Relaxed structures: Cs2TeBr6

A uniaxial stress strained Cs2TeBr6 along [001]. Positive strain is tensile. Indices refer to the conventional cell of the ordered crystal (Fm-3m). The atoms and the rest of the lattice relaxed, so that the only stress is the imposed one.

Cs2TeBr6 (Fm-3m), -0.75% uniaxial strain along [001], relaxed in HSE06 (VASP):
{"group": "I4/mmm", "cell": {"a": 7.95, "c": 11.133}, "sites": [["Br", "4e", 0, 0, 0.2427], ["Br", "8h", 0.2405, 0.2405, 0], ["Cs", "4d", 0, 0.5, 0.25], ["Te", "2a", 0, 0, 0]]}

Cs2TeBr6 (Fm-3m), -0.75% uniaxial strain along [001], relaxed in PBEsol (GPAW):
{"group": "I4/mmm", "cell": {"a": 7.704, "c": 10.788}, "sites": [["Br", "4e", 0, 0, 0.2506], ["Br", "8h", 0.2484, 0.2484, 0], ["Cs", "4d", 0, 0.5, 0.25], ["Te", "2a", 0, 0, 0]]}

Cs2TeBr6 (Fm-3m), -0.75% uniaxial strain along [001], relaxed in r2SCAN (VASP):
{"group": "I4/mmm", "cell": {"a": 7.839, "c": 10.978}, "sites": [["Br", "4e", 0, 0, 0.2478], ["Br", "8h", 0.2455, 0.2455, 0], ["Cs", "4d", 0, 0.5, 0.25], ["Te", "2a", 0, 0, 0]]}

Cs2TeBr6 (Fm-3m), +0.75% uniaxial strain along [001], relaxed in HSE06 (VASP):
{"group": "I4/mmm", "cell": {"a": 7.906, "c": 11.301}, "sites": [["Br", "4e", 0, 0, 0.2394], ["Br", "8h", 0.2418, 0.2418, 0], ["Cs", "4d", 0, 0.5, 0.25], ["Te", "2a", 0, 0, 0]]}

Cs2TeBr6 (Fm-3m), +0.75% uniaxial strain along [001], relaxed in PBEsol (GPAW):
{"group": "I4/mmm", "cell": {"a": 7.67, "c": 10.952}, "sites": [["Br", "4e", 0, 0, 0.2472], ["Br", "8h", 0.2494, 0.2494, 0], ["Cs", "4d", 0, 0.5, 0.25], ["Te", "2a", 0, 0, 0]]}

Cs2TeBr6 (Fm-3m), +0.75% uniaxial strain along [001], relaxed in r2SCAN (VASP):
{"group": "I4/mmm", "cell": {"a": 7.801, "c": 11.143}, "sites": [["Br", "4e", 0, 0, 0.2445], ["Br", "8h", 0.2467, 0.2467, 0], ["Cs", "4d", 0, 0.5, 0.25], ["Te", "2a", 0, 0, 0]]}

Cs2TeBr6 (Fm-3m), +1.5% uniaxial strain along [001], relaxed in HSE06 (VASP):
{"group": "I4/mmm", "cell": {"a": 7.892, "c": 11.385}, "sites": [["Br", "4e", 0, 0, 0.2378], ["Br", "8h", 0.2422, 0.2422, 0], ["Cs", "4d", 0, 0.5, 0.25], ["Te", "2a", 0, 0, 0]]}

Cs2TeBr6 (Fm-3m), +1.5% uniaxial strain along [001], relaxed in PBEsol (GPAW):
{"group": "I4/mmm", "cell": {"a": 7.653, "c": 11.033}, "sites": [["Br", "4e", 0, 0, 0.2456], ["Br", "8h", 0.2499, 0.2499, 0], ["Cs", "4d", 0, 0.5, 0.25], ["Te", "2a", 0, 0, 0]]}

Cs2TeBr6 (Fm-3m), +1.5% uniaxial strain along [001], relaxed in r2SCAN (VASP):
{"group": "I4/mmm", "cell": {"a": 7.785, "c": 11.226}, "sites": [["Br", "4e", 0, 0, 0.2428], ["Br", "8h", 0.2471, 0.2471, 0], ["Cs", "4d", 0, 0.5, 0.25], ["Te", "2a", 0, 0, 0]]}

Cs2TeBr6 (Fm-3m), +1.5% uniaxial strain along [001], other dimensions held, relaxed in HSE06 (VASP):
{"group": "I4/mmm", "cell": {"a": 7.932, "c": 11.385}, "sites": [["Br", "4e", 0, 0, 0.2378], ["Br", "8h", 0.2411, 0.2411, 0], ["Cs", "4d", 0, 0.5, 0.25], ["Te", "2a", 0, 0, 0]]}

Cs2TeBr6 (Fm-3m), +1.5% uniaxial strain along [001], other dimensions held, relaxed in PBEsol (GPAW):
{"group": "I4/mmm", "cell": {"a": 7.686, "c": 11.033}, "sites": [["Br", "4e", 0, 0, 0.2456], ["Br", "8h", 0.249, 0.249, 0], ["Cs", "4d", 0, 0.5, 0.25], ["Te", "2a", 0, 0, 0]]}

Cs2TeBr6 (Fm-3m), +1.5% uniaxial strain along [001], other dimensions held, relaxed in r2SCAN (VASP):
{"group": "I4/mmm", "cell": {"a": 7.821, "c": 11.226}, "sites": [["Br", "4e", 0, 0, 0.2429], ["Br", "8h", 0.2461, 0.2461, 0], ["Cs", "4d", 0, 0.5, 0.25], ["Te", "2a", 0, 0, 0]]}
